Relaxed structures from a DFT study of interstitial Ti in HfO2 (P21/c)

They can include metastable forms and reference structures, such as a clean host or a free molecule. Learned potentials proposed many of the starting structures, and made any amorphous part.

A periodic cell (Hf24O48Ti, charge -1, net moment 1 μB), relaxed in HSE06:
73
Lattice="5.9776 -5.1817 -5.2301 5.9776 5.1817 -5.2301 3.3847 0 10.4407" pbc="T T T"
O 8.463 0.899 -7.038
Hf 10.188 -0.187 -6.739
Hf 7.295 -2.799 -6.298
Hf 7.317 2.4 -6.291
O 9.012 -1.701 -6.037
O 10.865 1.255 -5.332
O 6.222 -1.221 -5.193
O 11.368 -1.216 -5.133
O 6.121 3.895 -5.102
O 8.088 1.765 -4.465
O 7.93 -3.267 -4.29
Hf 9.777 -2.298 -4.155
Hf 6.939 0.25 -3.779
Hf 12.002 0.232 -3.711
Hf 6.747 -5.001 -3.633
O 8.676 -0.74 -3.469
O 5.365 1.337 -2.795
O 5.207 -3.818 -2.693
O 10.472 1.335 -2.71
O 5.937 -1.394 -2.645
O 10.919 -1.366 -2.514
O 5.712 3.82 -2.472
O 7.59 -4.405 -1.784
O 7.615 0.854 -1.824
O 12.759 0.871 -1.818
Hf 4.434 -0.242 -1.687
O 2.602 0.875 -1.735
Hf 9.342 -0.201 -1.545
Hf 14.446 -0.231 -1.526
Hf 6.479 -2.832 -1.14
Hf 6.428 2.355 -1.074
O 8.259 -1.797 -0.884
O 3.054 -1.587 -0.767
O 8.15 3.423 -0.785
O 4.795 1.303 -0.155
O 9.973 1.248 -0.116
O 5.632 -1.334 -0.041
O 10.49 -1.257 0.105
Ti 3.006 0.226 0.338
O 7.227 -3.497 0.782
O 7.129 1.708 0.797
O 12.295 1.717 0.788
Hf 3.911 -2.302 1.039
Hf 8.914 -2.379 1.061
Hf 8.858 2.774 1.087
Hf 5.893 0.138 1.457
Hf 11.114 0.219 1.511
O 7.718 -0.905 1.774
O 12.821 -0.86 1.794
O 7.737 4.297 1.82
O 2.47 -1.011 1.887
O 4.303 1.278 2.414
O 9.594 -3.865 2.504
O 9.539 1.332 2.48
O 10.036 -1.345 2.698
O 10.058 3.851 2.739
O 4.949 -1.351 2.755
O 6.693 0.859 3.376
Hf 8.437 -0.209 3.64
Hf 3.336 -0.262 3.706
Hf 5.579 -2.827 4.142
Hf 5.556 2.346 4.117
O 7.286 -1.719 4.394
O 7.25 3.446 4.405
O 9.064 -3.907 5.095
O 4.017 1.214 5.101
O 9.124 1.27 5.059
O 4.475 -1.278 5.363
O 6.299 1.696 6.028
Hf 8.076 -2.39 6.254
Hf 7.995 2.803 6.298
Hf 5.149 0.179 6.765
O 6.883 -0.892 6.992

A periodic cell (Hf24O48Ti, charge -2), relaxed in HSE06:
73
Lattice="5.9776 -5.1817 -5.2301 5.9776 5.1817 -5.2301 3.3847 0 10.4407" pbc="T T T"
O 8.447 0.887 -7.019
Hf 10.184 -0.193 -6.731
Hf 7.318 2.418 -6.278
Hf 7.3 -2.89 -6.239
O 9.01 -1.708 -6.023
O 10.87 1.254 -5.323
O 6.215 -1.231 -5.188
O 11.378 -1.209 -5.125
O 6.068 3.845 -5.085
O 8.081 1.784 -4.454
O 7.927 -3.246 -4.24
Hf 9.778 -2.284 -4.158
Hf 6.938 0.246 -3.794
Hf 6.731 -4.995 -3.694
Hf 12.011 0.237 -3.698
O 8.692 -0.715 -3.476
O 5.394 1.337 -2.803
O 5.187 -3.815 -2.677
O 10.478 1.343 -2.705
O 5.966 -1.399 -2.646
O 10.922 -1.361 -2.512
O 5.697 3.816 -2.466
O 7.579 -4.41 -1.796
O 2.695 0.912 -1.795
O 7.617 0.851 -1.819
O 12.764 0.873 -1.81
Hf 4.446 -0.237 -1.695
Hf 9.342 -0.201 -1.544
Hf 14.485 -0.227 -1.507
Hf 6.478 -2.841 -1.146
Hf 6.428 2.36 -1.082
O 8.269 -1.802 -0.887
O 3.07 -1.611 -0.801
O 8.153 3.422 -0.797
O 4.804 1.31 -0.152
O 9.964 1.244 -0.117
O 5.659 -1.332 -0.034
O 10.493 -1.256 0.106
Ti 3.005 0.267 0.292
O 7.238 -3.504 0.782
O 7.132 1.713 0.793
O 12.261 1.733 0.809
Hf 3.912 -2.286 1.022
Hf 8.925 -2.383 1.067
Hf 8.862 2.778 1.085
Hf 5.9 0.139 1.456
Hf 11.103 0.215 1.527
O 7.719 -0.911 1.77
O 12.81 -0.858 1.803
O 7.746 4.295 1.83
O 2.468 -0.98 1.852
O 4.304 1.284 2.407
O 9.598 -3.89 2.512
O 9.529 1.331 2.478
O 10.028 -1.369 2.696
O 4.942 -1.344 2.746
O 10.075 3.842 2.727
O 6.7 0.856 3.369
Hf 8.453 -0.229 3.644
Hf 3.322 -0.252 3.69
Hf 5.581 -2.827 4.147
Hf 5.565 2.345 4.107
O 7.269 -1.707 4.399
O 7.24 3.449 4.406
O 8.946 -3.887 5.126
O 4.013 1.216 5.095
O 9.123 1.251 5.06
O 4.47 -1.273 5.355
O 6.292 1.687 6.004
Hf 8.073 -2.388 6.271
Hf 7.973 2.794 6.317
Hf 5.157 0.176 6.763
O 6.888 -0.883 6.985

A periodic cell (Hf24O48Ti, charge +2, net moment 2 μB), relaxed in HSE06:
73
Lattice="5.9776 -5.1817 -5.2301 5.9776 5.1817 -5.2301 3.3847 0 10.4407" pbc="T T T"
O 8.483 0.925 -7.033
Hf 10.164 -0.188 -6.735
Hf 7.307 -2.775 -6.312
Hf 7.311 2.412 -6.303
O 8.998 -1.675 -5.988
O 10.86 1.298 -5.327
O 6.237 -1.247 -5.143
O 11.351 -1.2 -5.107
O 6.188 3.932 -5.085
O 8.081 1.716 -4.442
O 8.025 -3.424 -4.346
Hf 9.812 -2.25 -4.125
Hf 9.816 2.684 -4.113
Hf 6.928 0.22 -3.757
Hf 12.047 0.215 -3.685
Hf 6.719 -4.986 -3.622
O 8.633 -0.817 -3.405
O 5.363 1.326 -2.793
O 5.247 -3.835 -2.697
O 10.451 1.273 -2.706
O 5.888 -1.394 -2.572
O 10.911 -1.401 -2.482
O 5.75 3.846 -2.474
O 7.586 -4.338 -1.786
Hf 4.396 -0.224 -1.775
O 7.612 0.869 -1.81
O 12.758 0.868 -1.803
O 2.575 0.839 -1.658
Hf 9.334 -0.205 -1.497
Hf 14.462 -0.213 -1.519
Hf 6.482 -2.826 -1.081
Hf 6.471 2.394 -1.092
O 8.158 -1.713 -0.787
O 8.17 3.466 -0.79
O 3.015 -1.591 -0.723
O 4.847 1.341 -0.207
O 9.985 1.27 -0.11
O 10.475 -1.247 0.124
O 5.25 -1.15 0.112
Ti 3.241 0.2 0.422
O 7.188 -3.439 0.82
O 7.171 1.745 0.801
O 12.304 1.722 0.786
Hf 8.926 -2.368 1.095
Hf 8.918 2.802 1.092
Hf 6.077 0.22 1.524
Hf 11.122 0.234 1.528
O 7.747 -0.864 1.809
O 12.835 -0.858 1.822
O 7.757 4.31 1.829
O 2.521 -0.954 1.853
O 4.284 1.179 2.273
O 9.607 -3.844 2.509
O 9.544 1.346 2.496
O 4.893 -1.379 2.727
O 10.042 -1.324 2.726
O 10.063 3.865 2.733
O 6.685 0.867 3.418
Hf 3.366 -0.231 3.731
Hf 8.478 -0.196 3.699
Hf 5.591 -2.813 4.14
Hf 5.605 2.401 4.194
O 7.308 -1.722 4.392
O 7.291 3.464 4.441
O 9.13 -3.918 5.119
O 4.016 1.263 5.087
O 9.134 1.276 5.086
O 4.502 -1.241 5.355
O 6.306 1.727 6.086
Hf 8.054 -2.408 6.246
Hf 8.024 2.815 6.314
Hf 5.132 0.195 6.762
O 6.875 -0.886 6.978

A periodic cell (Hf24O48Ti, net moment 2 μB), relaxed in HSE06:
73
Lattice="5.9776 -5.1817 -5.2301 5.9776 5.1817 -5.2301 3.3847 0 10.4407" pbc="T T T"
O 8.426 0.835 -7.032
Hf 10.176 -0.217 -6.766
Hf 7.325 -2.832 -6.362
Hf 7.304 2.394 -6.352
O 9.056 -1.781 -6.102
O 10.723 1.209 -5.26
O 11.429 -1.218 -5.193
O 6.184 3.913 -5.172
O 6.384 -1.356 -5.003
O 8.181 -3.607 -4.543
O 7.98 1.834 -4.431
Hf 9.888 -2.395 -4.26
Hf 9.718 2.833 -4.116
Hf 11.956 0.202 -3.694
Hf 6.864 0.306 -3.73
O 8.703 -0.691 -3.568
Ti 7.618 -2.353 -3.024
O 5.287 1.379 -2.759
O 5.155 -3.882 -2.66
O 10.418 1.373 -2.702
O 5.782 3.861 -2.553
O 5.829 -1.297 -2.486
O 10.942 -1.313 -2.532
O 7.614 -4.18 -1.912
O 2.514 0.857 -1.873
O 7.628 0.898 -1.846
O 12.735 0.881 -1.827
Hf 4.223 -0.215 -1.568
Hf 9.349 -0.182 -1.571
Hf 14.443 -0.217 -1.578
Hf 6.46 2.413 -1.138
O 8.097 -1.73 -0.952
Hf 6.258 -2.817 -0.939
O 3.051 -1.724 -0.832
O 8.176 3.505 -0.843
O 4.943 1.245 -0.179
O 9.993 1.267 -0.146
O 10.436 -1.256 0.062
O 5.304 -1.244 0.141
O 7.172 -3.472 0.81
O 7.199 1.748 0.763
O 12.297 1.722 0.779
Hf 8.904 -2.397 1.025
Hf 8.909 2.827 1.044
Hf 0.824 0.21 1.507
Hf 6.043 0.225 1.483
Hf 11.112 0.223 1.49
O 7.749 -0.874 1.74
O 2.578 -0.852 1.812
O 12.813 -0.88 1.763
O 7.729 4.32 1.777
O 9.567 -3.843 2.435
O 4.522 1.32 2.447
O 9.543 1.347 2.45
O 4.924 -1.308 2.722
O 10.034 -1.346 2.698
O 10.048 3.858 2.676
O 6.79 0.873 3.371
Hf 3.352 -0.177 3.645
Hf 8.474 -0.213 3.643
Hf 5.599 -2.784 4.128
Hf 5.576 2.376 4.084
O 7.365 -1.722 4.404
O 7.279 3.463 4.372
O 9.119 -3.939 5.065
O 9.118 1.213 5.064
O 3.99 1.275 5.056
O 4.509 -1.242 5.301
O 6.309 1.719 5.967
Hf 8.081 -2.413 6.306
Hf 8.011 2.823 6.266
Hf 5.168 0.203 6.699
O 6.897 -0.872 6.991

A periodic cell (Hf24O48Ti, charge +4), relaxed in DD-RSH-CAM:
73
Lattice="5.9776 -5.1817 -5.2301 5.9776 5.1817 -5.2301 3.3847 0 10.4407" pbc="T T T"
Hf 10.532 -0.347 -7.086
O 8.474 0.778 -6.857
Hf 7.294 -2.78 -6.327
O 9.042 -1.502 -5.96
O 10.589 1.048 -5.303
O 11.406 -1.319 -5.193
O 6.235 3.933 -5.176
O 6.227 -1.229 -5.091
Ti 8.931 0.247 -5.115
O 8.117 -3.407 -4.454
O 8.02 1.628 -4.402
Hf 9.891 -2.504 -4.145
Hf 12.042 0.143 -3.666
O 8.618 -0.766 -3.575
Hf 6.586 0.16 -3.541
O 5.354 -3.892 -2.754
O 5.209 1.33 -2.666
O 10.407 1.328 -2.742
O 5.952 3.729 -2.652
O 5.734 -1.366 -2.47
O 10.853 -1.353 -2.544
O 7.596 -4.361 -1.84
O 7.588 0.783 -1.829
O 2.489 0.905 -1.792
O 12.72 0.855 -1.828
Hf 4.129 -0.239 -1.478
Hf 9.368 -0.185 -1.52
Hf 14.453 -0.188 -1.55
Hf 6.53 -2.792 -1.107
Hf 6.517 2.321 -1.052
O 8.189 -1.759 -0.892
O 8.21 3.408 -0.824
O 3.008 -1.757 -0.736
O 4.893 1.217 -0.078
O 10.009 1.225 -0.117
O 5.354 -1.328 0.126
O 10.446 -1.273 0.103
O 7.092 -3.476 0.744
O 7.226 1.678 0.791
O 12.295 1.672 0.84
Hf 8.899 -2.421 1.069
Hf 8.93 2.788 1.074
Hf 3.864 -2.277 1.172
Hf 1.011 0.236 1.435
Hf 6.071 0.177 1.548
Hf 11.09 0.155 1.504
O 7.756 -0.915 1.811
O 12.859 -0.926 1.789
O 2.672 -0.843 1.796
O 7.751 4.297 1.801
O 9.552 -3.841 2.483
O 4.482 1.298 2.52
O 9.628 1.329 2.503
O 4.945 -1.338 2.748
O 10.056 -1.336 2.718
O 10.034 3.865 2.693
O 6.789 0.864 3.394
Hf 3.368 -0.218 3.734
Hf 8.471 -0.229 3.693
Hf 5.582 2.353 4.125
Hf 10.616 2.474 4.082
Hf 5.586 -2.811 4.154
O 7.308 -1.745 4.439
O 7.294 3.459 4.389
O 9.179 -3.899 5.09
O 4.001 1.247 5.112
O 9.128 1.263 5.13
O 4.507 -1.273 5.341
O 6.319 1.694 5.981
Hf 8.03 2.739 6.195
Hf 7.991 -2.403 6.286
Hf 5.146 0.209 6.734
O 6.861 -0.88 7.063

A periodic cell (Hf24O48Ti, charge +3, net moment 1 μB), relaxed in DD-RSH-CAM:
73
Lattice="5.9776 -5.1817 -5.2301 5.9776 5.1817 -5.2301 3.3847 0 10.4407" pbc="T T T"
O 8.45 0.868 -7.026
Hf 10.115 -0.236 -6.712
Hf 7.299 2.385 -6.352
O 8.984 -1.755 -6.012
O 10.867 1.214 -5.308
O 6.22 -1.216 -5.168
O 11.311 -1.32 -5.117
O 6.374 4.038 -5.134
O 8.106 1.763 -4.456
O 7.998 -3.479 -4.39
Hf 9.791 -2.353 -4.1
Hf 9.874 2.681 -4.138
Hf 6.974 0.241 -3.771
Hf 12.024 0.168 -3.689
Hf 6.618 -4.943 -3.528
O 8.645 -0.839 -3.447
O 5.358 1.329 -2.75
O 5.207 -3.81 -2.655
O 10.451 1.302 -2.715
O 5.921 -1.398 -2.607
O 10.916 -1.344 -2.496
O 5.747 3.851 -2.487
O 7.589 -4.363 -1.809
Hf 4.516 -0.271 -1.76
O 7.598 0.837 -1.828
O 12.749 0.86 -1.825
O 2.457 0.798 -1.705
Hf 14.463 -0.193 -1.553
Hf 9.341 -0.216 -1.516
Hf 6.489 2.396 -1.091
Hf 6.489 -2.825 -1.041
O 8.166 3.439 -0.873
O 8.197 -1.757 -0.821
O 3.104 -1.65 -0.823
O 4.613 1.093 -0.068
O 9.982 1.257 -0.128
Ti 2.698 0.072 0.023
O 5.414 -1.304 0.057
O 10.482 -1.258 0.103
O 7.205 -3.484 0.805
O 7.099 1.725 0.755
O 12.28 1.744 0.781
Hf 8.906 -2.371 1.074
Hf 8.897 2.781 1.059
Hf 6.01 0.179 1.537
Hf 11.125 0.218 1.494
O 2.656 -0.812 1.701
O 7.725 -0.86 1.794
O 12.859 -0.844 1.801
O 7.751 4.29 1.803
O 9.594 -3.83 2.5
O 4.431 1.332 2.518
O 9.549 1.348 2.472
O 4.895 -1.353 2.698
O 10.021 -1.302 2.689
O 10.055 3.852 2.691
O 6.738 0.881 3.398
Hf 3.388 -0.189 3.705
Hf 8.453 -0.168 3.666
Hf 5.587 -2.815 4.128
Hf 10.603 -2.687 4.102
Hf 5.59 2.393 4.148
O 7.292 -1.707 4.39
O 7.358 3.454 4.434
O 9.093 -3.884 5.134
O 4.04 1.246 5.117
O 9.165 1.313 5.087
O 4.468 -1.254 5.322
O 6.33 1.728 6.069
Hf 8.017 -2.382 6.228
Hf 8.014 2.801 6.28
Hf 5.126 0.19 6.731
O 6.906 -0.842 7.006

A periodic cell (Hf24O48Ti, charge +2), relaxed in DD-RSH-CAM:
73
Lattice="5.9776 -5.1817 -5.2301 5.9776 5.1817 -5.2301 3.3847 0 10.4407" pbc="T T T"
O 8.45 0.849 -7.034
Hf 10.145 -0.225 -6.734
Hf 7.292 2.361 -6.349
O 9.002 -1.743 -6.03
O 10.861 1.23 -5.316
O 6.225 -1.23 -5.156
O 11.325 -1.283 -5.123
O 6.331 3.976 -5.136
O 8.022 -3.432 -4.382
O 8.087 1.745 -4.444
Hf 9.793 -2.358 -4.118
Hf 9.855 2.681 -4.136
Hf 6.948 0.225 -3.743
Hf 12.022 0.176 -3.697
Hf 6.696 -4.951 -3.555
O 8.643 -0.833 -3.441
O 5.223 -3.809 -2.669
O 5.355 1.338 -2.748
O 10.452 1.303 -2.717
O 5.897 -1.384 -2.578
O 10.919 -1.346 -2.499
O 5.755 3.846 -2.492
O 7.598 -4.352 -1.789
O 7.604 0.845 -1.816
O 12.748 0.856 -1.821
Hf 4.435 -0.237 -1.705
O 2.466 0.826 -1.736
Hf 14.464 -0.199 -1.551
Hf 9.338 -0.218 -1.523
Hf 6.465 -2.811 -1.062
Hf 6.461 2.385 -1.08
O 8.165 3.44 -0.856
O 3.078 -1.719 -0.843
O 8.184 -1.749 -0.819
O 4.727 1.191 -0.088
O 9.992 1.256 -0.129
Ti 2.618 0.024 0.001
O 5.378 -1.283 0.077
O 10.476 -1.259 0.102
O 7.187 -3.465 0.808
O 7.133 1.728 0.775
O 12.289 1.742 0.786
Hf 8.897 -2.373 1.071
Hf 8.901 2.787 1.058
Hf 6.007 0.193 1.529
Hf 11.13 0.216 1.495
O 2.66 -0.837 1.732
O 7.724 -0.858 1.791
O 12.859 -0.85 1.789
O 7.756 4.303 1.798
O 9.586 -3.828 2.495
O 4.432 1.326 2.511
O 9.55 1.343 2.47
O 4.909 -1.355 2.707
O 10.019 -1.304 2.69
O 10.057 3.852 2.697
O 6.736 0.874 3.403
Hf 3.382 -0.201 3.709
Hf 8.449 -0.18 3.67
Hf 5.597 -2.814 4.131
Hf 10.618 -2.684 4.107
Hf 5.588 2.39 4.146
O 7.307 -1.722 4.391
O 7.344 3.452 4.422
O 9.117 -3.901 5.119
O 4.034 1.247 5.115
O 9.149 1.281 5.091
O 4.478 -1.254 5.322
O 6.328 1.733 6.056
Hf 8.034 -2.382 6.258
Hf 8.033 2.805 6.279
Hf 5.134 0.198 6.726
O 6.901 -0.839 6.989

A periodic cell (Hf24O48Ti, charge +1, net moment 1 μB), relaxed in DD-RSH-CAM:
73
Lattice="5.9776 -5.1817 -5.2301 5.9776 5.1817 -5.2301 3.3847 0 10.4407" pbc="T T T"
O 8.445 0.84 -7.038
Hf 10.152 -0.218 -6.73
Hf 7.264 -2.741 -6.318
Hf 7.296 2.361 -6.343
O 9.004 -1.732 -6.019
O 10.861 1.238 -5.31
O 6.226 -1.237 -5.164
O 11.329 -1.269 -5.115
O 6.315 3.958 -5.129
O 8.085 1.732 -4.457
O 8.006 -3.399 -4.354
Hf 9.827 2.739 -4.153
Hf 9.788 -2.359 -4.125
Hf 6.941 0.219 -3.745
Hf 12.016 0.195 -3.698
Hf 6.722 -4.965 -3.542
O 8.65 -0.822 -3.438
O 5.372 1.346 -2.765
O 5.216 -3.805 -2.66
O 10.451 1.326 -2.721
O 5.9 -1.383 -2.589
O 10.917 -1.343 -2.501
O 5.737 3.838 -2.476
O 7.598 -4.339 -1.763
O 2.551 0.88 -1.813
O 7.608 0.851 -1.814
O 12.743 0.857 -1.817
Hf 4.399 -0.218 -1.715
Hf 9.337 -0.211 -1.527
Hf 14.469 -0.196 -1.547
Hf 6.454 -2.796 -1.067
Hf 6.45 2.379 -1.076
O 3.09 -1.747 -0.86
O 8.193 -1.745 -0.819
O 8.153 3.443 -0.822
O 4.756 1.216 -0.101
O 9.989 1.257 -0.129
Ti 2.621 0.023 0.018
O 5.414 -1.286 0.069
O 10.48 -1.259 0.101
O 7.192 -3.46 0.814
O 7.139 1.724 0.784
O 12.285 1.735 0.782
Hf 8.902 -2.378 1.073
Hf 8.896 2.793 1.065
Hf 5.998 0.189 1.52
Hf 11.132 0.211 1.498
O 2.57 -0.904 1.816
O 7.729 -0.859 1.786
O 12.857 -0.854 1.786
O 7.752 4.306 1.805
O 9.584 -3.846 2.501
O 4.424 1.323 2.504
O 9.551 1.339 2.471
O 4.913 -1.337 2.698
O 10.024 -1.328 2.695
O 10.062 3.852 2.7
O 6.74 0.871 3.396
Hf 3.361 -0.216 3.703
Hf 8.455 -0.197 3.668
Hf 5.592 -2.809 4.128
Hf 5.592 2.383 4.138
O 7.303 -1.726 4.384
O 7.341 3.455 4.415
O 9.094 -3.9 5.12
O 4.037 1.245 5.114
O 9.144 1.271 5.083
O 4.476 -1.253 5.32
O 6.337 1.731 6.026
Hf 8.046 -2.394 6.261
Hf 8.038 2.807 6.278
Hf 5.153 0.21 6.733
O 6.898 -0.855 6.962

A periodic cell (Hf24O48Ti), relaxed in DD-RSH-CAM:
73
Lattice="5.9776 -5.1817 -5.2301 5.9776 5.1817 -5.2301 3.3847 0 10.4407" pbc="T T T"
O 8.455 0.861 -7.048
Hf 10.166 -0.206 -6.726
Hf 7.283 -2.789 -6.286
Hf 7.29 2.353 -6.333
O 9.005 -1.716 -6.011
O 10.874 1.246 -5.323
O 6.219 -1.232 -5.173
O 11.341 -1.246 -5.115
O 6.244 3.928 -5.115
O 8.087 1.738 -4.482
O 7.994 -3.348 -4.317
Hf 9.789 -2.333 -4.124
Hf 6.944 0.232 -3.763
Hf 12.005 0.222 -3.7
Hf 6.736 -4.967 -3.581
O 8.661 -0.788 -3.445
O 5.376 1.341 -2.775
O 5.221 -3.809 -2.67
O 10.465 1.344 -2.715
O 5.908 -1.386 -2.615
O 10.917 -1.346 -2.5
O 5.721 3.838 -2.47
O 7.609 -4.356 -1.781
O 2.601 0.879 -1.796
O 7.609 0.857 -1.821
O 12.757 0.876 -1.823
Hf 4.419 -0.226 -1.691
Hf 9.341 -0.2 -1.535
Hf 14.46 -0.207 -1.536
Hf 6.476 -2.811 -1.096
Hf 6.442 2.378 -1.078
O 8.231 -1.764 -0.842
O 3.067 -1.693 -0.848
O 8.142 3.445 -0.795
O 4.757 1.267 -0.121
O 9.98 1.255 -0.123
O 5.549 -1.311 0.003
O 10.486 -1.258 0.106
Ti 2.749 0.053 0.111
O 7.222 -3.486 0.793
O 7.129 1.712 0.778
O 12.284 1.724 0.779
Hf 3.866 -2.348 1.034
Hf 8.911 -2.377 1.072
Hf 8.875 2.789 1.076
Hf 5.943 0.169 1.49
Hf 11.126 0.208 1.503
O 7.712 -0.886 1.784
O 12.84 -0.864 1.797
O 7.738 4.296 1.822
O 2.485 -0.962 1.858
O 9.599 -3.866 2.511
O 4.389 1.314 2.485
O 9.546 1.33 2.47
O 4.917 -1.326 2.711
O 10.022 -1.346 2.698
O 10.056 3.849 2.719
O 6.728 0.875 3.374
Hf 3.349 -0.232 3.708
Hf 8.444 -0.213 3.652
Hf 5.58 -2.815 4.13
Hf 5.583 2.366 4.131
O 7.28 -1.712 4.398
O 7.307 3.458 4.421
O 9.058 -3.894 5.122
O 4.039 1.234 5.115
O 9.13 1.266 5.071
O 4.467 -1.266 5.337
O 6.332 1.711 6.02
Hf 8.052 -2.388 6.26
Hf 8.028 2.811 6.287
Hf 5.158 0.197 6.745
O 6.891 -0.872 6.988

A periodic cell (Hf24O48Ti, charge -1, net moment 1 μB), relaxed in DD-RSH-CAM:
73
Lattice="5.9776 -5.1817 -5.2301 5.9776 5.1817 -5.2301 3.3847 0 10.4407" pbc="T T T"
O 8.472 0.911 -7.053
Hf 10.185 -0.185 -6.74
Hf 7.292 -2.782 -6.305
Hf 7.314 2.396 -6.29
O 9.005 -1.687 -6.024
O 10.883 1.253 -5.34
O 6.213 -1.223 -5.189
O 11.353 -1.218 -5.126
O 6.11 3.891 -5.099
O 8.088 1.754 -4.479
O 7.948 -3.278 -4.314
Hf 9.778 -2.286 -4.147
Hf 6.934 0.249 -3.779
Hf 12.008 0.23 -3.712
O 8.666 -0.748 -3.456
O 5.367 1.331 -2.793
O 5.221 -3.822 -2.699
O 10.486 1.328 -2.709
O 5.924 -1.392 -2.642
O 10.909 -1.362 -2.507
O 5.704 3.823 -2.47
O 7.601 -4.396 -1.804
O 7.618 0.864 -1.834
O 12.769 0.885 -1.832
Hf 4.428 -0.242 -1.676
O 2.59 0.874 -1.722
Hf 9.341 -0.198 -1.544
Hf 14.442 -0.229 -1.524
Hf 6.488 -2.831 -1.143
Hf 6.429 2.36 -1.077
O 8.258 -1.789 -0.875
O 3.046 -1.585 -0.758
O 8.14 3.436 -0.777
O 4.792 1.311 -0.155
O 9.982 1.25 -0.12
O 5.639 -1.345 -0.043
O 10.481 -1.256 0.111
Ti 3.013 0.219 0.336
O 7.239 -3.512 0.766
O 7.133 1.7 0.777
O 12.305 1.704 0.773
Hf 3.913 -2.31 1.039
Hf 8.91 -2.381 1.06
Hf 8.854 2.774 1.084
Hf 5.891 0.134 1.455
Hf 11.117 0.219 1.512
Hf 0.776 0.173 1.595
O 7.711 -0.917 1.786
O 12.814 -0.87 1.808
O 7.729 4.284 1.836
O 2.478 -1.009 1.884
O 4.306 1.282 2.409
O 9.607 -3.865 2.499
O 9.543 1.33 2.473
O 10.026 -1.338 2.699
O 10.046 3.853 2.746
O 4.943 -1.351 2.758
O 6.695 0.87 3.365
Hf 8.429 -0.206 3.637
Hf 3.337 -0.259 3.707
Hf 5.583 -2.824 4.141
Hf 5.56 2.349 4.121
O 7.278 -1.707 4.409
O 7.241 3.457 4.423
O 9.081 -3.903 5.088
O 4.03 1.217 5.097
O 9.128 1.27 5.058
O 4.466 -1.281 5.367
O 6.305 1.685 6.023
Hf 8.073 -2.389 6.252
Hf 7.991 2.798 6.302
Hf 5.151 0.172 6.766
O 6.876 -0.905 7.011

A periodic cell (Hf24O48Ti, charge -2), relaxed in DD-RSH-CAM:
73
Lattice="5.9776 -5.1817 -5.2301 5.9776 5.1817 -5.2301 3.3847 0 10.4407" pbc="T T T"
O 8.453 0.898 -7.031
Hf 10.18 -0.189 -6.732
Hf 7.317 2.419 -6.276
Hf 7.301 -2.886 -6.239
O 9.006 -1.696 -6.009
O 10.885 1.252 -5.328
O 6.205 -1.233 -5.183
O 11.366 -1.212 -5.119
O 6.055 3.841 -5.08
O 8.085 1.776 -4.465
O 7.944 -3.254 -4.256
Hf 9.778 -2.278 -4.15
Hf 6.939 0.244 -3.794
Hf 6.735 -4.997 -3.697
Hf 12.02 0.235 -3.696
O 8.685 -0.724 -3.461
O 5.4 1.332 -2.804
O 5.198 -3.818 -2.679
O 10.491 1.338 -2.707
O 5.955 -1.396 -2.644
O 10.913 -1.358 -2.506
O 5.689 3.817 -2.462
O 7.588 -4.398 -1.813
O 2.7 0.918 -1.797
O 7.622 0.862 -1.83
O 12.775 0.885 -1.823
Hf 4.441 -0.236 -1.692
Hf 9.34 -0.197 -1.542
Hf 14.484 -0.224 -1.503
Hf 6.484 -2.839 -1.146
Hf 6.429 2.363 -1.083
O 8.263 -1.79 -0.874
O 3.069 -1.609 -0.795
O 8.144 3.435 -0.789
O 4.801 1.315 -0.151
O 9.973 1.248 -0.121
O 5.659 -1.342 -0.035
O 10.482 -1.257 0.112
Ti 3.004 0.255 0.278
O 7.248 -3.516 0.769
O 7.136 1.704 0.776
O 12.266 1.722 0.797
Hf 3.913 -2.291 1.02
Hf 8.922 -2.385 1.067
Hf 8.858 2.777 1.082
Hf 5.899 0.135 1.454
Hf 11.105 0.213 1.528
O 2.475 -0.973 1.845
O 7.71 -0.924 1.784
O 12.802 -0.868 1.817
O 7.741 4.283 1.844
O 4.312 1.286 2.404
O 9.61 -3.893 2.51
O 9.534 1.328 2.471
O 10.016 -1.365 2.698
O 4.933 -1.345 2.75
O 10.064 3.841 2.73
O 6.703 0.866 3.357
Hf 8.447 -0.228 3.643
Hf 3.32 -0.248 3.687
Hf 5.585 -2.825 4.146
Hf 5.57 2.347 4.111
O 7.26 -1.696 4.413
O 7.231 3.459 4.422
O 8.95 -3.878 5.126
O 4.024 1.219 5.09
O 9.131 1.25 5.057
O 4.459 -1.275 5.358
O 6.299 1.675 5.996
Hf 8.068 -2.391 6.271
Hf 7.969 2.791 6.32
Hf 5.16 0.172 6.764
O 6.881 -0.893 6.999
